Relaxed structures: Au5AgZn4

Films of Au5AgZn4 with (110) faces were cut to different thicknesses. Each has the bulk's composition, and bare surfaces. The in-plane lattice was held at the bulk's, and all atoms relaxed.

Au5AgZn4 (P4/mmm), relaxed in PBEsol:
{"group": "P4/mmm", "cell": {"a": 3.048, "c": 16.807}, "sites": [["Ag", "1a", 0, 0, 0], ["Au", "1d", 0.5, 0.5, 0.5], ["Au", "2h", 0.5, 0.5, 0.1127], ["Au", "2h", 0.5, 0.5, 0.3045], ["Zn", "2g", 0, 0, 0.2066], ["Zn", "2g", 0, 0, 0.4024]]}

The (110) surface of Au5AgZn4 (P4/mmm), 4.3 Å film, relaxed in r2SCAN:
20
Lattice="16.9611 0 0 0 4.3403 0 0 0 15.1483" pbc="T T F"
Au 5.539 0 6.194
Au 11.422 0 6.194
Au 8.481 0 6.341
Zn 4.074 2.17 6.312
Zn 7.028 2.17 6.314
Zn 9.934 2.17 6.314
Zn 12.887 2.17 6.312
Au 2.505 0 6.692
Au 14.456 0 6.692
Ag 0 2.17 6.811
Ag 0 0 8.337
Au 2.505 2.17 8.457
Au 14.456 2.17 8.457
Zn 4.074 0 8.836
Zn 7.028 0 8.834
Zn 9.934 0 8.834
Zn 12.887 0 8.836
Au 8.481 2.17 8.807
Au 5.539 2.17 8.955
Au 11.422 2.17 8.955

The (110) surface of Au5AgZn4 (P4/mmm), 4.3 Å film, relaxed in PBEsol:
20
Lattice="16.8011 0 0 0 4.3116 0 0 0 15.1483" pbc="T T F"
Au 5.456 0 6.293
Au 8.401 0 6.348
Au 11.345 0 6.293
Zn 3.98 2.156 6.33
Zn 12.821 2.156 6.33
Zn 6.946 2.156 6.351
Zn 9.855 2.156 6.351
Au 2.412 0 6.691
Au 14.389 0 6.691
Ag 0 2.156 6.807
Ag 0 0 8.341
Au 2.412 2.156 8.457
Au 14.389 2.156 8.457
Zn 3.98 0 8.819
Zn 6.946 0 8.798
Zn 9.855 0 8.798
Zn 12.821 0 8.819
Au 8.401 2.156 8.8
Au 5.456 2.156 8.856
Au 11.345 2.156 8.856

The (110) surface of Au5AgZn4 (P4/mmm), 6.4 Å film, relaxed in r2SCAN:
30
Lattice="16.9611 0 0 0 4.3403 0 0 0 17.2966" pbc="T T F"
Au 8.481 0 6.126
Zn 6.952 2.17 6.147
Zn 10.009 2.17 6.147
Au 5.449 0 6.372
Au 11.512 0 6.372
Zn 3.779 2.17 6.46
Zn 13.182 2.17 6.46
Au 2.235 0 6.71
Au 14.726 0 6.71
Ag 0 2.17 6.754
Ag 0 0 8.648
Zn 3.989 0 8.648
Zn 7.048 0 8.648
Zn 9.913 0 8.648
Zn 12.972 0 8.648
Au 2.158 2.17 8.648
Au 5.555 2.17 8.648
Au 8.481 2.17 8.648
Au 11.407 2.17 8.648
Au 14.803 2.17 8.648
Ag 0 2.17 10.543
Au 2.235 0 10.587
Au 14.726 0 10.587
Zn 3.779 2.17 10.837
Zn 13.182 2.17 10.837
Au 5.449 0 10.924
Au 11.512 0 10.924
Zn 6.952 2.17 11.15
Zn 10.009 2.17 11.15
Au 8.481 0 11.17

The (110) surface of Au5AgZn4 (P4/mmm), 6.4 Å film, relaxed in PBEsol:
30
Lattice="16.8011 0 0 0 4.3116 0 0 0 17.2966" pbc="T T F"
Au 8.401 0 6.235
Zn 6.872 2.156 6.198
Zn 9.929 2.156 6.198
Au 5.36 0 6.417
Au 11.441 0 6.417
Zn 3.705 2.156 6.467
Zn 13.096 2.156 6.467
Au 2.139 0 6.718
Au 14.662 0 6.718
Ag 0 2.156 6.755
Ag 0 0 8.648
Zn 3.886 0 8.648
Zn 6.954 0 8.648
Zn 9.847 0 8.648
Zn 12.915 0 8.648
Au 2.123 2.156 8.648
Au 5.459 2.156 8.648
Au 8.401 2.156 8.648
Au 11.342 2.156 8.648
Au 14.678 2.156 8.648
Ag 0 2.156 10.542
Au 2.139 0 10.579
Au 14.662 0 10.579
Zn 3.705 2.156 10.83
Zn 13.096 2.156 10.83
Au 5.36 0 10.879
Au 11.441 0 10.879
Au 8.401 0 11.061
Zn 6.872 2.156 11.099
Zn 9.929 2.156 11.099

The (110) surface of Au5AgZn4 (P4/mmm), 8.6 Å film, relaxed in r2SCAN:
40
Lattice="16.9611 0 0 0 4.3403 0 0 0 19.4449" pbc="T T F"
Au 8.481 0 6.175
Zn 6.947 2.17 6.344
Zn 10.015 2.17 6.344
Au 5.21 0 6.47
Au 11.751 0 6.47
Zn 3.635 2.17 6.48
Zn 13.326 2.17 6.48
Ag 0 2.17 6.629
Au 2.151 0 6.667
Au 14.81 0 6.667
Zn 6.973 0 8.422
Zn 9.988 0 8.422
Ag 0 0 8.587
Zn 3.705 0 8.747
Zn 13.256 0 8.747
Au 1.964 2.17 8.694
Au 5.408 2.17 8.678
Au 8.481 2.17 8.74
Au 11.553 2.17 8.678
Au 14.998 2.17 8.694
Au 8.481 0 10.705
Zn 3.705 2.17 10.698
Zn 13.256 2.17 10.698
Au 1.964 0 10.751
Au 5.408 0 10.767
Au 11.553 0 10.767
Au 14.998 0 10.751
Ag 0 2.17 10.858
Zn 6.973 2.17 11.023
Zn 9.988 2.17 11.023
Ag 0 0 12.815
Au 2.151 2.17 12.778
Au 14.81 2.17 12.778
Zn 3.635 0 12.965
Zn 13.326 0 12.965
Au 5.21 2.17 12.975
Au 11.751 2.17 12.975
Zn 6.947 0 13.101
Zn 10.015 0 13.101
Au 8.481 2.17 13.27

The (110) surface of Au5AgZn4 (P4/mmm), 8.6 Å film, relaxed in PBEsol:
40
Lattice="16.8011 0 0 0 4.3116 0 0 0 19.4449" pbc="T T F"
Au 8.401 0 6.27
Zn 6.854 2.156 6.367
Zn 9.947 2.156 6.367
Au 5.148 0 6.498
Au 11.653 0 6.498
Zn 3.568 2.156 6.482
Zn 13.233 2.156 6.482
Au 2.074 0 6.675
Au 14.727 0 6.675
Ag 0 2.156 6.656
Zn 6.88 0 8.475
Zn 9.921 0 8.475
Ag 0 0 8.615
Zn 3.641 0 8.727
Zn 13.16 0 8.727
Au 1.939 2.156 8.703
Au 5.316 2.156 8.682
Au 8.401 2.156 8.725
Au 11.485 2.156 8.682
Au 14.862 2.156 8.703
Au 1.939 0 10.742
Au 8.401 0 10.72
Au 14.862 0 10.742
Zn 3.641 2.156 10.718
Zn 13.16 2.156 10.718
Au 5.316 0 10.763
Au 11.485 0 10.763
Ag 0 2.156 10.83
Zn 6.88 2.156 10.969
Zn 9.921 2.156 10.969
Ag 0 0 12.789
Au 2.074 2.156 12.77
Au 14.727 2.156 12.77
Au 5.148 2.156 12.947
Au 11.653 2.156 12.947
Zn 3.568 0 12.963
Zn 13.233 0 12.963
Zn 6.854 0 13.078
Zn 9.947 0 13.078
Au 8.401 2.156 13.175
